Relaxed structures from a DFT study of interstitial N in LiTaO3 (R3c)

They can include metastable forms and reference structures, such as a clean host or a free molecule. Learned potentials proposed many of the starting structures, and made any amorphous part.

A periodic cell (Li38NO114Ta38, charge +1, atomic moments summing to 1.6 μB), relaxed in r2SCAN:
191
Lattice="7.706 10.3812 4.6005 12.8434 -1.483 -4.6005 -5.1374 11.8642 -4.6005" pbc="T T T"
O 8.509 8.825 -7.589
O 6.219 10.486 -7.603
O 8.63 11.626 -7.527
Li 7.756 13.376 -6.98
Li 10.401 8.837 -6.865
Li 5.109 8.899 -6.88
Ta 7.844 10.115 -6.387
Ta 10.275 5.917 -6.178
Ta 2.525 10.365 -6.212
Ta 10.276 14.834 -6.181
O 5.96 11.913 -5.506
O 6.716 9.057 -5.267
O 9.374 10.158 -5.256
O 12.205 3.021 -5.225
O 9.28 4.599 -5.215
O 6.801 5.719 -5.229
O 11.921 5.726 -5.22
O 4.509 7.444 -5.22
O 9.629 7.457 -5.234
O 1.533 9.046 -5.238
O 11.844 9.048 -5.228
O 4.138 10.073 -5.223
O -0.931 10.18 -5.214
O 1.94 11.909 -5.211
N 7.163 11.865 -5.226
O 12.186 11.91 -5.211
O 9.265 13.522 -5.205
O 4.058 13.562 -5.211
O 6.784 14.586 -5.197
O 11.923 14.614 -5.229
O 9.624 16.365 -5.224
O 11.842 17.953 -5.225
Li 10.281 2.952 -4.567
Li 2.578 7.43 -4.56
Li 12.854 7.412 -4.567
Li -0.009 11.86 -4.568
Li 10.248 11.858 -4.578
Li 7.701 16.345 -4.581
Li 12.806 16.296 -4.573
Li 7.713 7.397 -4.546
Li 4.579 11.717 -4.387
Ta 15.388 17.67 -3.97
Ta 10.296 -0.01 -3.883
Ta 7.711 4.444 -3.876
Ta 12.837 4.458 -3.877
Ta 0.011 8.914 -3.867
Ta 5.137 8.879 -3.887
Ta 10.279 8.89 -3.875
Ta -2.557 13.336 -3.892
Ta 12.844 13.34 -3.876
Ta 2.495 13.39 -3.881
Ta 10.27 17.792 -3.885
Ta 7.765 13.474 -3.786
O 10.937 1.558 -2.972
O 5.738 10.456 -2.96
O 8.664 -0.22 -2.899
O 5.781 1.53 -2.92
O 3.562 3.124 -2.929
O 8.714 3.124 -2.915
O 13.856 3.134 -2.928
O 6.056 4.241 -2.927
O 11.205 4.242 -2.905
O 3.221 5.981 -2.919
O 8.355 5.977 -2.921
O 13.49 5.987 -2.927
O 1.01 7.585 -2.919
O 6.153 7.572 -2.933
O 11.277 7.572 -2.925
O -1.638 8.671 -2.922
O 3.503 8.687 -2.915
O 8.622 8.695 -2.937
O 13.766 8.697 -2.927
O 0.652 10.448 -2.924
O 10.91 10.432 -2.93
O 16.061 10.429 -2.923
O -1.564 12.014 -2.926
O 8.712 12.046 -2.925
O 13.85 12.024 -2.919
O 3.523 12.071 -2.893
O 16.341 13.136 -2.919
O 0.872 13.172 -2.916
O 6.107 13.177 -2.888
O 11.202 13.15 -2.916
O -1.943 14.869 -2.918
O 3.225 14.89 -2.925
O 13.499 14.881 -2.934
O 8.448 14.952 -2.887
O 16.416 16.431 -2.946
O 1.005 16.464 -2.933
O 6.167 16.472 -2.928
O 11.294 16.483 -2.927
O 3.494 17.583 -2.93
O 8.629 17.613 -2.912
O 13.789 17.598 -2.927
O 10.912 19.334 -2.943
Li 7.711 1.475 -2.255
Li 0.007 5.939 -2.263
Li 5.144 5.935 -2.268
Li 10.279 5.927 -2.262
Li 15.414 5.933 -2.272
Li 2.574 10.393 -2.269
Li 7.696 10.396 -2.314
Li 12.842 10.382 -2.273
Li -0.03 14.847 -2.252
Li 5.15 14.84 -2.273
Li 15.415 14.805 -2.254
Li 7.691 19.289 -2.27
Li 10.331 14.851 -2.231
Ta 0.005 2.979 -1.59
Ta 5.111 2.977 -1.598
Ta 10.269 2.951 -1.578
Ta 2.573 7.413 -1.572
Ta 7.711 7.416 -1.578
Ta 12.851 7.422 -1.582
Ta 17.982 7.407 -1.585
Ta -0.004 11.87 -1.565
Ta 5.143 11.879 -1.575
Ta 10.274 11.871 -1.581
Ta 15.419 11.855 -1.575
Ta 2.582 16.269 -1.61
Ta 12.86 16.305 -1.583
Ta 5.137 20.751 -1.585
Ta 7.704 16.366 -1.544
O 4.129 19.398 -0.668
O 1.917 0.039 -0.633
O 4.126 1.638 -0.63
O 1.643 2.754 -0.619
O 6.751 2.782 -0.61
O 4.479 4.502 -0.629
O 9.652 4.496 -0.626
O 1.567 6.096 -0.62
O 6.702 6.095 -0.628
O 11.844 6.101 -0.625
O 4.222 7.21 -0.62
O 9.356 7.207 -0.622
O 14.495 7.21 -0.628
O 17.351 8.94 -0.62
O 1.933 8.951 -0.623
O 7.063 8.951 -0.634
O 12.198 8.956 -0.635
O 9.276 10.547 -0.628
O 14.412 10.538 -0.618
O 4.141 10.555 -0.623
O 19.543 10.55 -0.648
O 17.063 11.635 -0.616
O 1.645 11.666 -0.619
O 6.785 11.661 -0.63
O 11.926 11.667 -0.626
O 4.497 13.411 -0.629
O 9.632 13.407 -0.628
O 14.777 13.392 -0.621
O 1.569 14.98 -0.629
O 6.717 15.01 -0.622
O 11.845 14.992 -0.628
O 4.214 16.114 -0.624
O 9.358 16.138 -0.6
O 1.886 17.818 -0.649
O 7.039 17.869 -0.613
O 1.661 20.536 -0.63
Li 2.559 4.449 0.038
Li 7.715 4.468 0.012
Li 5.141 8.902 0.029
Li 10.277 8.898 0.027
Li 15.421 8.894 0.018
Li 2.576 13.344 0.044
Li 7.708 13.353 0.034
Li 12.851 13.352 0.026
Li 5.144 17.792 0.042
Ta 5.136 5.929 0.717
Ta 10.283 5.93 0.717
Ta 2.572 10.382 0.72
Ta 7.709 10.383 0.712
Ta 12.831 10.394 0.708
Ta 5.14 14.832 0.721
Ta 10.273 14.844 0.717
O 3.494 5.723 1.684
O 5.785 7.459 1.674
O 10.926 7.465 1.668
O 3.578 9.062 1.678
O 8.712 9.062 1.668
O 13.834 9.056 1.666
O 6.068 10.171 1.679
O 11.194 10.169 1.674
O 8.351 11.916 1.67
O 6.145 13.509 1.667
O 8.63 14.632 1.675
O 5.792 16.358 1.679
Li 7.712 7.415 2.284
Li 5.145 11.862 2.329
Li 10.266 11.855 2.325
Li 7.683 10.39 4.45

A periodic cell (Li38NO114Ta38, charge +3), relaxed in r2SCAN:
191
Lattice="7.706 10.3812 4.6005 12.8434 -1.483 -4.6005 -5.1374 11.8642 -4.6005" pbc="T T T"
O 8.546 8.8 -7.569
O 8.602 11.581 -7.483
O 6.074 10.793 -7.117
Li 7.756 13.386 -7.118
Li 10.527 8.792 -6.892
Li 5.047 8.767 -6.787
Ta 8.061 10.058 -6.312
Ta 10.269 5.939 -6.186
Ta 2.561 10.387 -6.209
Ta 10.223 14.825 -6.209
N 5.864 11.642 -6.137
O 6.909 11.723 -5.405
O 6.793 9.066 -5.266
O 9.191 13.468 -5.262
O 12.192 3.03 -5.219
O 9.261 4.63 -5.221
O 6.798 5.728 -5.218
O 11.922 5.736 -5.22
O 4.536 7.481 -5.247
O 9.644 7.492 -5.24
O 11.867 9.039 -5.213
O 1.573 9.066 -5.233
O -0.908 10.176 -5.213
O 4.204 10.152 -5.213
O 9.48 10.215 -5.174
O 1.933 11.917 -5.227
O 12.181 11.916 -5.222
O 4.096 13.554 -5.209
O 6.77 14.551 -5.227
O 11.89 14.615 -5.234
O 9.614 16.339 -5.203
O 11.84 17.95 -5.219
Li 10.296 3.108 -4.574
Li 2.601 7.421 -4.567
Li 12.883 7.412 -4.574
Li -0.005 11.862 -4.564
Li 7.689 16.339 -4.624
Li 12.79 16.3 -4.582
Li 7.729 7.385 -4.522
Li 10.277 11.903 -4.534
Li 4.854 11.898 -4.355
Ta 10.1 0.207 -4.126
Ta 15.384 17.662 -3.989
Ta 7.695 4.452 -3.873
Ta 12.84 4.494 -3.892
Ta 0.044 8.914 -3.87
Ta 5.169 8.894 -3.879
Ta -2.564 13.311 -3.892
Ta 2.516 13.353 -3.888
Ta 12.797 13.395 -3.929
Ta 10.272 17.784 -3.866
Ta 10.336 8.851 -3.821
Ta 7.75 13.464 -3.822
O 8.629 -0.184 -2.955
O 10.935 1.566 -2.98
O 5.791 10.453 -2.954
O 8.69 12.016 -2.98
O 6.069 13.122 -2.971
O 16.301 13.144 -2.967
O 5.771 1.537 -2.913
O 3.56 3.125 -2.915
O 8.708 3.12 -2.932
O 13.85 3.141 -2.945
O 6.051 4.242 -2.914
O 11.207 4.249 -2.917
O 3.228 5.979 -2.917
O 8.353 5.97 -2.912
O 13.515 5.987 -2.916
O 11.303 7.524 -2.902
O 1.041 7.586 -2.927
O 6.177 7.578 -2.938
O -1.613 8.652 -2.933
O 3.538 8.688 -2.92
O 8.659 8.682 -2.92
O 13.767 8.687 -2.92
O 0.653 10.444 -2.912
O 10.933 10.408 -2.893
O 16.053 10.444 -2.92
O -1.568 12.001 -2.916
O 3.554 12.043 -2.918
O 13.787 12.011 -2.944
O 11.176 13.147 -2.938
O 0.89 13.152 -2.916
O -1.97 14.847 -2.91
O 3.221 14.873 -2.923
O 8.412 14.887 -2.876
O 13.491 14.883 -2.938
O 16.425 16.444 -2.949
O 1.005 16.466 -2.93
O 6.17 16.456 -2.927
O 11.3 16.477 -2.92
O 3.499 17.575 -2.929
O 8.637 17.59 -2.9
O 13.795 17.606 -2.923
O 10.926 19.329 -2.924
Li 5.152 5.943 -2.263
Li 15.427 5.931 -2.262
Li 0.013 5.955 -2.275
Li 12.81 10.346 -2.261
Li 2.592 10.385 -2.277
Li 7.718 10.377 -2.299
Li -0.034 14.835 -2.291
Li 5.148 14.808 -2.277
Li 15.424 14.833 -2.26
Li 7.723 19.288 -2.277
Li 7.681 1.498 -2.249
Li 10.281 5.915 -2.242
Li 10.32 14.85 -2.21
Ta 15.266 11.905 -1.686
Ta -0.008 3.001 -1.584
Ta 5.114 2.975 -1.58
Ta 10.254 2.966 -1.592
Ta 2.59 7.415 -1.573
Ta 7.723 7.41 -1.567
Ta 12.875 7.41 -1.555
Ta 17.984 7.385 -1.584
Ta 0.008 11.874 -1.554
Ta 5.15 11.867 -1.571
Ta 10.273 11.874 -1.586
Ta 2.59 16.256 -1.622
Ta 12.867 16.3 -1.578
Ta 5.171 20.73 -1.59
Ta 7.694 16.362 -1.536
O 17.025 11.805 -0.677
O 4.127 19.404 -0.674
O 1.943 0.035 -0.646
O 4.116 1.647 -0.602
O 1.597 2.74 -0.577
O 6.759 2.768 -0.61
O 4.479 4.502 -0.611
O 9.653 4.504 -0.63
O 1.567 6.103 -0.628
O 6.702 6.103 -0.612
O 11.859 6.091 -0.612
O 4.228 7.212 -0.605
O 9.366 7.205 -0.609
O 14.516 7.199 -0.611
O 7.062 8.948 -0.628
O 1.954 8.957 -0.621
O 12.22 8.951 -0.628
O 17.374 8.953 -0.562
O 9.27 10.549 -0.63
O 19.519 10.547 -0.594
O 4.155 10.557 -0.607
O 14.419 10.558 -0.63
O 1.656 11.677 -0.609
O 6.788 11.675 -0.611
O 11.913 11.664 -0.625
O 4.513 13.413 -0.65
O 9.63 13.4 -0.623
O 14.743 13.413 -0.644
O 1.552 14.99 -0.631
O 6.707 15.004 -0.616
O 11.842 14.998 -0.619
O 4.214 16.12 -0.624
O 9.352 16.117 -0.601
O 1.882 17.817 -0.647
O 7.054 17.869 -0.611
O 1.649 20.581 -0.578
Li 2.549 4.444 0.027
Li 7.707 4.465 0.005
Li 5.146 8.896 0.032
Li 10.295 8.899 0.024
Li 15.397 8.876 0.038
Li 2.587 13.365 -0.029
Li 7.704 13.364 0.038
Li 5.157 17.804 0.045
Li 12.829 13.353 0.051
Ta 5.131 5.92 0.724
Ta 10.291 5.919 0.725
Ta 2.564 10.388 0.724
Ta 7.723 10.374 0.698
Ta 12.841 10.395 0.717
Ta 5.133 14.846 0.72
Ta 10.277 14.841 0.727
O 3.487 5.707 1.696
O 5.78 7.458 1.706
O 10.942 7.456 1.673
O 3.589 9.089 1.707
O 8.711 9.066 1.687
O 13.86 9.066 1.666
O 6.089 10.164 1.707
O 11.201 10.162 1.666
O 8.33 11.887 1.723
O 6.128 13.509 1.675
O 8.625 14.615 1.692
O 5.784 16.352 1.695
Li 5.148 11.853 2.079
Li 7.742 7.403 2.23
Li 10.264 11.833 2.315
Li 7.728 10.403 3.925

A periodic cell (Li38NO114Ta38, charge -2, atomic moments summing to 0.8 μB), relaxed in r2SCAN:
191
Lattice="7.706 10.3812 4.6005 12.8434 -1.483 -4.6005 -5.1374 11.8642 -4.6005" pbc="T T T"
Li 7.717 10.37 -9.161
O 8.352 8.939 -7.534
O 6.142 10.533 -7.525
O 8.614 11.657 -7.539
Li 10.273 8.896 -6.876
Li 7.726 13.356 -6.871
Li 5.143 8.899 -6.845
Ta 10.251 5.946 -6.19
Ta 2.581 10.36 -6.182
Ta 7.712 10.371 -6.183
Ta 10.274 14.812 -6.161
Li 12.764 16.232 -5.462
O 12.121 2.945 -5.172
O 9.254 4.603 -5.237
O 6.781 5.715 -5.196
O 11.844 5.766 -5.165
O 4.5 7.445 -5.202
O 9.6 7.477 -5.235
O 11.849 9.046 -5.233
O 1.571 9.053 -5.22
O 6.704 9.063 -5.245
O -0.914 10.169 -5.226
O 4.228 10.165 -5.221
O 9.365 10.18 -5.228
O 1.933 11.898 -5.223
O 7.053 11.891 -5.211
O 12.209 11.88 -5.185
O 9.251 13.441 -5.207
O 4.14 13.498 -5.226
O 6.799 14.615 -5.22
O 9.608 16.333 -5.174
O 11.839 17.977 -5.228
O 11.844 14.52 -5.036
Li 7.69 7.422 -4.564
Li 12.861 7.419 -4.588
Li 0.002 11.848 -4.556
Li 5.144 11.859 -4.569
Li 10.242 2.957 -4.548
Li 2.575 7.423 -4.488
Li 10.291 11.853 -4.549
Li 7.707 16.303 -4.55
Ta 10.278 -0.011 -3.885
Ta 7.715 4.445 -3.881
Ta 12.843 4.459 -3.941
Ta 5.134 8.88 -3.87
Ta 10.281 8.893 -3.88
Ta -2.575 13.35 -3.878
Ta 2.583 13.327 -3.879
Ta 7.73 13.325 -3.88
Ta 10.297 17.761 -3.882
Ta 15.375 17.786 -3.887
Ta 0.026 8.877 -3.846
Ta 12.868 13.353 -3.837
O 13.94 3.184 -2.955
O 6.243 7.57 -3.015
O 8.632 -0.216 -2.917
O 5.794 1.516 -2.914
O 10.929 1.51 -2.909
O 3.578 3.105 -2.911
O 8.717 3.111 -2.923
O 6.062 4.237 -2.915
O 11.201 4.212 -2.923
O 8.387 5.957 -2.913
O 13.471 5.98 -2.948
O 1.025 7.603 -2.905
O 11.28 7.574 -2.923
O -1.655 8.689 -2.919
O 3.505 8.666 -2.929
O 8.655 8.696 -2.917
O 13.764 8.687 -2.935
O 0.649 10.44 -2.933
O 5.795 10.414 -2.915
O 10.926 10.421 -2.916
O 16.067 10.449 -2.936
O -1.568 12.019 -2.926
O 3.577 12.003 -2.926
O 8.709 12.004 -2.893
O 13.857 11.972 -2.893
O 0.924 13.148 -2.928
O 6.057 13.138 -2.929
O 11.218 13.105 -2.856
O 16.336 13.143 -2.911
O -1.929 14.827 -2.873
O 3.235 14.856 -2.922
O 8.362 14.858 -2.905
O 1.06 16.502 -2.919
O 6.168 16.468 -2.931
O 11.256 16.464 -2.869
O 16.396 16.466 -2.932
O 3.537 17.595 -2.904
O 8.64 17.591 -2.909
O 13.779 17.612 -2.864
O 10.927 19.315 -2.922
O 3.207 5.939 -2.849
O 13.531 14.824 -2.827
Li 15.462 5.937 -2.381
Li 0.047 5.96 -2.361
Li 5.181 5.978 -2.385
Li 7.719 1.472 -2.26
Li 10.299 5.917 -2.272
Li 2.56 10.318 -2.273
Li 7.715 10.357 -2.254
Li 12.847 10.36 -2.258
Li 5.146 14.839 -2.258
Li 0.014 14.866 -2.298
Li 10.285 14.805 -2.246
Li 15.427 14.819 -2.237
Li 7.715 19.271 -2.245
Ta -0.036 2.969 -1.581
Ta 5.15 2.955 -1.573
Ta 10.292 2.964 -1.585
Ta 7.716 7.393 -1.573
Ta 12.864 7.403 -1.59
Ta 17.993 7.431 -1.601
Ta 15.411 11.841 -1.581
Ta -0.002 11.875 -1.575
Ta 5.16 11.87 -1.588
Ta 10.29 11.857 -1.566
Ta 2.518 16.307 -1.638
Ta 7.723 16.314 -1.575
Ta 12.848 16.306 -1.6
Ta 5.149 20.744 -1.563
Ta 2.664 7.364 -1.445
O 4.645 7.416 -0.978
O 1.296 6.012 -0.839
O 1.942 9.005 -0.676
O 1.927 0.039 -0.628
O 4.136 1.638 -0.618
O 6.796 2.744 -0.621
O 1.635 2.762 -0.621
O 4.504 4.474 -0.602
O 9.639 4.485 -0.613
O 6.76 6.071 -0.608
O 11.86 6.078 -0.635
O 9.385 7.201 -0.632
O 14.493 7.197 -0.618
O 7.113 8.95 -0.632
O 12.213 8.936 -0.625
O 17.337 8.953 -0.617
O 9.296 10.521 -0.602
O 14.427 10.517 -0.603
O 19.549 10.507 -0.632
O 4.154 10.563 -0.615
O 11.936 11.642 -0.601
O 1.655 11.693 -0.629
O 6.802 11.655 -0.623
O 17.07 11.651 -0.618
O 4.503 13.393 -0.624
O 9.635 13.382 -0.606
O 14.778 13.371 -0.602
O 1.555 14.992 -0.601
O 6.714 14.994 -0.621
O 11.84 14.994 -0.591
O 4.216 16.092 -0.625
O 9.359 16.106 -0.591
O 7.068 17.838 -0.613
O 1.913 17.853 -0.643
O 4.137 19.432 -0.616
O 1.649 20.568 -0.611
Li 2.487 4.51 -0.122
Li 10.291 8.881 0.038
Li 15.424 8.874 0.038
Li 5.218 8.985 -0.016
Li 7.704 13.349 0.046
Li 12.85 13.341 0.04
Li 2.575 13.355 0.046
Li 5.126 17.792 0.021
Li 7.687 4.45 0.059
N 3.191 6.798 0.375
Ta 5.016 6.057 0.59
Ta 10.293 5.93 0.714
Ta 2.565 10.397 0.692
Ta 7.74 10.38 0.726
Ta 12.85 10.365 0.728
Ta 10.283 14.82 0.736
Ta 5.118 14.86 0.702
O 5.779 7.496 1.678
O 10.94 7.461 1.671
O 8.716 9.039 1.681
O 13.852 9.041 1.686
O 3.576 9.149 1.715
O 6.076 10.19 1.671
O 11.203 10.166 1.681
O 8.366 11.9 1.688
O 6.141 13.51 1.666
O 8.62 14.593 1.668
O 5.788 16.368 1.685
O 3.853 5.526 2.139
Li 7.703 7.392 2.293
Li 5.133 11.871 2.323
Li 10.276 11.852 2.35

A periodic cell (Li38NO114Ta38, atomic moments summing to 0.8 μB), relaxed in r2SCAN:
191
Lattice="7.706 10.3812 4.6005 12.8434 -1.483 -4.6005 -5.1374 11.8642 -4.6005" pbc="T T T"
O 8.479 9.059 -7.762
O 8.645 11.748 -7.563
O 6.149 10.52 -7.517
Li 5.084 8.883 -6.941
Li 10.322 8.897 -6.922
Li 7.703 13.374 -6.85
Ta 7.83 10.409 -6.31
Ta 10.293 5.931 -6.196
Ta 2.56 10.395 -6.17
Ta 10.295 14.85 -6.176
O 7.277 8.526 -5.678
O 9.411 10.205 -5.262
O 7.142 12.028 -5.31
O 12.192 3.013 -5.217
O 9.27 4.623 -5.226
O 6.79 5.697 -5.232
O 11.935 5.717 -5.23
O 4.566 7.527 -5.224
O 9.703 7.461 -5.216
O 1.557 9.056 -5.229
O 11.854 9.077 -5.225
O -0.926 10.182 -5.232
O 4.161 10.186 -5.16
O 1.912 11.941 -5.234
O 12.205 11.936 -5.228
O 4.142 13.509 -5.218
O 9.327 13.549 -5.191
O 6.786 14.676 -5.22
O 11.95 14.658 -5.227
O 9.643 16.39 -5.231
O 11.841 17.977 -5.223
N 6.633 9.445 -4.96
Li 10.276 2.965 -4.564
Li 2.54 7.407 -4.586
Li 12.824 7.419 -4.555
Li 5.198 11.846 -4.627
Li 0.002 11.865 -4.572
Li 10.294 11.889 -4.56
Li 7.718 16.326 -4.563
Li 12.872 16.35 -4.572
Li 7.883 7.189 -4.482
Ta 10.293 0 -3.871
Ta 7.709 4.418 -3.886
Ta 12.832 4.448 -3.861
Ta 0 8.888 -3.891
Ta 10.29 8.916 -3.889
Ta 7.695 13.32 -3.919
Ta -2.53 13.385 -3.918
Ta 2.571 13.36 -3.88
Ta 12.85 13.367 -3.884
Ta 10.268 17.808 -3.882
Ta 15.44 17.839 -3.918
Ta 4.995 8.884 -3.749
O 8.62 8.686 -2.96
O 13.763 17.598 -2.991
O 8.645 -0.207 -2.911
O 5.787 1.55 -2.932
O 10.919 1.538 -2.921
O 8.705 3.116 -2.923
O 13.844 3.135 -2.904
O 3.579 3.15 -2.939
O 11.174 4.249 -2.931
O 6.057 4.263 -2.931
O 3.201 6.019 -2.934
O 8.335 5.981 -2.939
O 13.48 5.986 -2.919
O 0.955 7.556 -2.903
O 6.086 7.582 -2.895
O 11.281 7.592 -2.925
O -1.654 8.695 -2.942
O 3.322 8.741 -2.883
O 13.755 8.715 -2.911
O 0.624 10.439 -2.931
O 10.924 10.445 -2.925
O 16.053 10.441 -2.918
O 3.54 12.05 -2.894
O 8.712 12.027 -2.931
O 13.856 12.044 -2.928
O -1.564 12.052 -2.937
O 6.05 13.121 -2.934
O 0.917 13.162 -2.929
O 11.205 13.158 -2.926
O 16.336 13.161 -2.909
O -1.9 14.911 -2.944
O 3.217 14.9 -2.933
O 8.337 14.895 -2.939
O 13.495 14.899 -2.919
O 1.001 16.496 -2.929
O 6.124 16.488 -2.924
O 11.278 16.506 -2.907
O 16.414 16.524 -2.921
O 3.485 17.606 -2.944
O 8.618 17.604 -2.937
O 10.909 19.348 -2.923
O 5.704 10.415 -2.833
Li 7.709 1.479 -2.262
Li -0.016 5.92 -2.262
Li 5.114 5.928 -2.26
Li 10.268 5.942 -2.282
Li 15.406 5.945 -2.263
Li 7.681 10.382 -2.309
Li 12.842 10.404 -2.265
Li 5.139 14.833 -2.279
Li 10.267 14.849 -2.284
Li 0.012 14.853 -2.267
Li 15.417 14.855 -2.272
Li 7.703 19.285 -2.27
Li 2.51 10.427 -2.227
Ta 0.005 2.979 -1.58
Ta 5.157 2.992 -1.595
Ta 10.279 2.979 -1.566
Ta 7.703 7.43 -1.584
Ta 12.843 7.432 -1.577
Ta 17.971 7.43 -1.593
Ta -0.002 11.884 -1.59
Ta 5.121 11.889 -1.566
Ta 10.271 11.882 -1.586
Ta 15.424 11.866 -1.582
Ta 2.578 16.334 -1.589
Ta 7.705 16.296 -1.605
Ta 12.872 16.339 -1.597
Ta 5.146 20.778 -1.601
Ta 2.515 7.408 -1.545
O 1.957 0.092 -0.673
O 4.142 19.43 -0.679
O 1.648 20.565 -0.669
O 4.156 1.663 -0.633
O 1.668 2.791 -0.647
O 6.793 2.787 -0.632
O 4.495 4.52 -0.639
O 9.618 4.515 -0.636
O 1.552 6.061 -0.608
O 6.702 6.111 -0.629
O 11.839 6.101 -0.629
O 4.192 7.228 -0.633
O 9.348 7.227 -0.641
O 14.492 7.229 -0.624
O 1.884 8.935 -0.577
O 7.061 8.964 -0.639
O 12.196 8.962 -0.624
O 17.342 8.959 -0.621
O 14.414 10.549 -0.625
O 19.561 10.543 -0.617
O 4.111 10.559 -0.602
O 9.269 10.56 -0.628
O 1.644 11.665 -0.631
O 6.772 11.687 -0.613
O 11.926 11.672 -0.635
O 17.066 11.655 -0.618
O 4.465 13.424 -0.614
O 9.641 13.417 -0.627
O 14.764 13.391 -0.613
O 1.573 15.014 -0.626
O 6.694 14.991 -0.629
O 11.846 15.047 -0.625
O 4.219 16.127 -0.625
O 9.352 16.116 -0.637
O 7.068 17.847 -0.639
O 1.947 17.873 -0.643
Li 2.576 4.459 0.045
Li 7.707 4.47 0.035
Li 5.128 8.915 0.036
Li 10.272 8.916 0.025
Li 15.417 8.909 0.044
Li 2.553 13.364 0.035
Li 7.711 13.364 0.029
Li 12.828 13.367 0.017
Li 5.151 17.809 0.009
Ta 5.133 5.949 0.713
Ta 10.277 5.945 0.71
Ta 2.557 10.391 0.724
Ta 7.699 10.402 0.709
Ta 12.847 10.398 0.713
Ta 5.132 14.837 0.715
Ta 10.274 14.856 0.714
O 10.924 7.483 1.65
O 3.489 5.755 1.665
O 5.777 7.487 1.654
O 3.559 9.069 1.679
O 8.705 9.08 1.662
O 13.84 9.076 1.677
O 6.049 10.194 1.664
O 11.196 10.192 1.656
O 8.347 11.93 1.67
O 6.139 13.523 1.682
O 8.625 14.639 1.669
O 5.786 16.372 1.667
Li 7.705 7.433 2.31
Li 5.139 11.875 2.339
Li 10.276 11.879 2.307
Li 7.745 10.37 4.537
